Relaxed structures: Ni2AlP

Films of Ni2AlP with (010) faces were cut to different thicknesses. Each has the bulk's composition, and bare surfaces. Indices refer to the conventional cell of the ordered crystal (P21/c). The in-plane lattice was held at the bulk's, and all atoms relaxed.

Ni2AlP (P21/c), relaxed in PBEsol:
{"group": "P2_1/c", "cell": {"a": 6.859, "b": 5.452, "c": 5.176, "beta": 90.76}, "sites": [["Al", "4e", 0.38, 0.6229, 0.6862], ["Ni", "4e", 0.0922, 0.6948, 0.993], ["Ni", "4e", 0.3424, 0.181, 0.5118], ["P", "4e", 0.1349, 0.0656, 0.8192]]}

The (010) surface of Ni2AlP (P21/c), 5.4 Å film, relaxed in r2SCAN:
16
Lattice="5.1827 -0.0047 0 -0.1007 6.9301 0 0 0 17.7235" pbc="T T F"
P 3.505 5.819 6.326
Ni 5.01 0.387 7.254
Al 3.71 2.594 7.35
Ni 5 4.646 7.433
Ni 2.581 0.44 7.606
Al 1.095 2.515 7.909
Ni 2.472 4.619 7.888
P 0.982 6.089 8.505
P 4.1 0.836 9.219
Ni 2.61 2.306 9.835
Al 3.987 4.41 9.814
Ni 2.501 6.485 10.118
Ni 0.082 2.279 10.29
Al 1.372 4.331 10.373
Ni 0.072 6.538 10.469
P 1.577 1.107 11.398

The (010) surface of Ni2AlP (P21/c), 5.4 Å film, relaxed in PBEsol:
16
Lattice="5.1752 0.0011 0 -0.0929 6.8595 0 0 0 17.7235" pbc="T T F"
P 3.481 5.754 6.323
Ni 4.997 0.385 7.227
Al 3.681 2.571 7.283
Ni 4.994 4.601 7.417
Ni 2.569 0.43 7.622
Al 1.069 2.48 7.938
Ni 2.462 4.574 7.909
P 0.96 6.031 8.522
P 4.123 0.83 9.202
Ni 2.62 2.287 9.815
Al 4.014 4.38 9.786
Ni 2.513 6.431 10.101
Ni 0.089 2.26 10.307
Al 1.401 4.289 10.441
Ni 0.086 6.476 10.496
P 1.601 1.107 11.401

The (010) surface of Ni2AlP (P21/c), 8.2 Å film, relaxed in r2SCAN:
24
Lattice="5.1827 -0.0047 0 -0.1007 6.9301 0 0 0 20.4453" pbc="T T F"
P 3.424 5.987 6.393
Ni 5.028 0.482 7.252
Al 3.608 2.631 7.26
Ni 4.949 4.653 7.3
Ni 2.556 0.552 7.726
Ni 2.486 4.64 7.885
Al 1.008 2.598 8.053
P 0.912 6.033 8.472
P 4.19 0.931 9.221
Al 4.14 4.305 9.613
Ni 2.626 2.368 9.867
Ni 2.554 6.328 9.972
Ni -0.037 6.33 10.473
Ni 0.035 2.371 10.579
Al 1.549 4.307 10.832
P 1.599 0.934 11.224
P 3.503 6.031 11.973
Al 3.599 2.595 12.392
Ni 5.077 4.638 12.561
Ni 5.147 0.549 12.719
Ni 2.358 4.655 13.145
Ni 2.437 0.484 13.193
Al 1.016 2.633 13.185
P 0.833 5.99 14.052

The (010) surface of Ni2AlP (P21/c), 8.2 Å film, relaxed in PBEsol:
24
Lattice="5.1752 0.0011 0 -0.0929 6.8595 0 0 0 20.4453" pbc="T T F"
P 3.424 5.918 6.367
Ni 5.017 0.48 7.215
Al 3.604 2.61 7.186
Ni 4.956 4.616 7.292
Ni 2.551 0.539 7.716
Ni 2.479 4.606 7.881
Al 1.009 2.566 8.062
P 0.902 5.991 8.481
P 4.201 0.923 9.199
Al 4.139 4.267 9.6
Ni 2.63 2.331 9.865
Ni 2.561 6.281 9.956
Ni -0.027 6.28 10.49
Ni 0.042 2.33 10.581
Al 1.552 4.266 10.846
P 1.614 0.923 11.246
P 3.49 5.992 11.964
Al 3.596 2.566 12.383
Ni 5.067 4.606 12.564
Ni 5.139 0.54 12.73
Ni 2.429 0.479 13.23
Ni 2.369 4.615 13.154
Al 1.016 2.609 13.259
P 0.836 5.918 14.078

The (010) surface of Ni2AlP (P21/c), 10.9 Å film, relaxed in r2SCAN:
32
Lattice="5.1827 -0.0047 0 -0.1007 6.9301 0 0 0 23.1671" pbc="T T F"
P 3.4 5.98 6.375
Al 3.586 2.616 7.241
Ni 5.006 0.457 7.259
Ni 4.928 4.65 7.291
Ni 2.534 0.535 7.727
Ni 2.461 4.631 7.861
Al 0.984 2.586 8.025
P 0.888 6.016 8.488
P 4.169 0.914 9.228
Al 4.128 4.3 9.586
Ni 2.608 2.382 9.821
Ni 2.526 6.298 9.962
Ni -0.046 6.3 10.506
Ni 0.011 2.361 10.568
Al 1.554 4.283 10.916
P 1.622 0.967 11.222
P 3.46 5.959 11.945
Al 3.528 2.642 12.251
Ni 5.071 4.564 12.599
Ni 5.128 0.626 12.661
Ni 2.556 0.627 13.205
Ni 2.474 4.543 13.346
Al 0.953 2.626 13.581
P 0.913 6.011 13.939
P 4.194 0.909 14.679
Al 4.098 4.339 15.142
Ni 2.621 2.294 15.306
Ni 2.548 6.39 15.44
Ni 0.153 2.276 15.876
Al 1.496 4.309 15.926
Ni 0.076 6.468 15.908
P 1.682 0.946 16.792

The (010) surface of Ni2AlP (P21/c), 10.9 Å film, relaxed in PBEsol:
32
Lattice="5.1752 0.0011 0 -0.0929 6.8595 0 0 0 23.1671" pbc="T T F"
P 3.396 5.903 6.347
Ni 4.992 0.446 7.221
Al 3.58 2.585 7.172
Ni 4.933 4.602 7.272
Ni 2.527 0.513 7.717
Ni 2.455 4.585 7.856
Al 0.982 2.545 8.028
P 0.878 5.959 8.491
P 4.174 0.896 9.204
Al 4.127 4.256 9.564
Ni 2.609 2.343 9.818
Ni 2.534 6.235 9.945
Ni -0.038 6.242 10.512
Ni 0.017 2.315 10.559
Al 1.546 4.239 10.918
P 1.634 0.942 11.225
P 3.449 5.918 11.943
Al 3.536 2.622 12.249
Ni 5.065 4.545 12.608
Ni 5.12 0.618 12.655
Ni 2.549 0.626 13.222
Ni 2.473 4.518 13.349
Al 0.955 2.605 13.603
P 0.908 5.965 13.963
P 4.205 0.901 14.676
Al 4.1 4.315 15.14
Ni 2.628 2.275 15.311
Ni 2.556 6.347 15.45
Ni 0.149 2.259 15.895
Ni 0.09 6.415 15.947
Al 1.502 4.276 15.995
P 1.686 0.957 16.82

The (010) surface of Ni2AlP (P21/c), 13.6 Å film, relaxed in r2SCAN:
40
Lattice="5.1827 -0.0047 0 -0.1007 6.9301 0 0 0 25.889" pbc="T T F"
P 3.418 5.981 6.387
Al 3.599 2.626 7.25
Ni 5.024 0.468 7.259
Ni 4.946 4.655 7.298
Ni 2.548 0.547 7.731
Ni 2.474 4.64 7.87
Al 0.999 2.593 8.026
P 0.901 6.029 8.492
P 4.188 0.913 9.23
Al 4.141 4.311 9.59
Ni 2.623 2.379 9.826
Ni 2.534 6.317 9.974
Ni -0.037 6.304 10.514
Ni 0.023 2.375 10.553
Al 1.571 4.287 10.887
P 1.63 0.977 11.231
P 3.469 5.983 11.958
Al 3.534 2.635 12.237
Ni 5.077 4.541 12.559
Ni 5.147 0.647 12.656
Ni 2.556 0.649 13.233
Ni 2.485 4.543 13.33
Al 0.942 2.638 13.652
P 0.877 5.985 13.931
P 4.222 0.975 14.658
Al 4.162 4.284 15.002
Ni 2.614 2.373 15.336
Ni 2.555 6.301 15.375
Ni -0.058 6.32 15.915
Ni 0.031 2.382 16.063
Al 1.55 4.313 16.299
P 1.597 0.915 16.658
P 3.493 6.027 17.397
Al 3.591 2.591 17.863
Ni 5.065 4.638 18.019
Ni 5.14 0.545 18.158
Ni 2.432 0.47 18.63
Al 1.008 2.629 18.639
Ni 2.355 4.657 18.591
P 0.827 5.984 19.502

The (010) surface of Ni2AlP (P21/c), 13.6 Å film, relaxed in PBEsol:
40
Lattice="5.1752 0.0011 0 -0.0929 6.8595 0 0 0 25.889" pbc="T T F"
P 3.416 5.918 6.356
Ni 5.013 0.465 7.226
Al 3.594 2.602 7.181
Ni 4.951 4.616 7.277
Ni 2.543 0.532 7.723
Ni 2.47 4.603 7.859
Al 0.998 2.562 8.032
P 0.893 5.978 8.495
P 4.197 0.901 9.212
Al 4.14 4.274 9.565
Ni 2.626 2.347 9.818
Ni 2.545 6.258 9.954
Ni 0.032 2.343 10.549
Ni -0.025 6.244 10.523
Al 1.569 4.247 10.891
P 1.64 0.959 11.231
P 3.461 5.943 11.953
Al 3.538 2.614 12.227
Ni 5.135 0.651 12.646
Ni 5.07 4.512 12.564
Ni 2.547 0.65 13.243
Ni 2.482 4.511 13.325
Al 0.95 2.614 13.662
P 0.873 5.942 13.936
P 4.228 0.96 14.658
Al 4.157 4.248 14.998
Ni 2.619 2.344 15.34
Ni 2.563 6.245 15.366
Ni -0.043 6.258 15.935
Ni 0.038 2.346 16.071
Al 1.552 4.273 16.324
P 1.609 0.901 16.677
P 3.48 5.978 17.393
Al 3.585 2.562 17.857
Ni 5.057 4.604 18.029
Ni 5.131 0.532 18.166
Ni 2.363 4.616 18.612
Ni 2.425 0.465 18.663
Al 1.006 2.601 18.708
P 0.829 5.918 19.533
